Relaxed structures: Pb2SeS

A uniaxial stress strained Pb2SeS along [001]. Positive strain is tensile. The atoms and the rest of the lattice relaxed, so that the only stress is the imposed one.

Pb2SeS (P4/mmm), +0.8% uniaxial strain along [001], relaxed in PBE (VASP):
{"group": "P4/mmm", "cell": {"a": 4.323, "c": 6.163}, "sites": [["Pb", "1a", 0, 0, 0], ["Pb", "1d", 0.5, 0.5, 0.5], ["S", "1b", 0, 0, 0.5], ["Se", "1c", 0.5, 0.5, 0]]}

Pb2SeS (P4/mmm), +1.6% uniaxial strain along [001], relaxed in PBE (VASP):
{"group": "P4/mmm", "cell": {"a": 4.319, "c": 6.212}, "sites": [["Pb", "1a", 0, 0, 0], ["Pb", "1d", 0.5, 0.5, 0.5], ["S", "1b", 0, 0, 0.5], ["Se", "1c", 0.5, 0.5, 0]]}

Pb2SeS (P4/mmm), +2.4% uniaxial strain along [001], relaxed in PBE (VASP):
{"group": "P4/mmm", "cell": {"a": 4.316, "c": 6.26}, "sites": [["Pb", "1a", 0, 0, 0], ["Pb", "1d", 0.5, 0.5, 0.5], ["S", "1b", 0, 0, 0.5], ["Se", "1c", 0.5, 0.5, 0]]}

Pb2SeS (P4/mmm), +2.4% uniaxial strain along [001], other dimensions held, relaxed in PBE (VASP):
{"group": "P4/mmm", "cell": {"a": 4.327, "c": 6.26}, "sites": [["Pb", "1a", 0, 0, 0], ["Pb", "1d", 0.5, 0.5, 0.5], ["S", "1b", 0, 0, 0.5], ["Se", "1c", 0.5, 0.5, 0]]}
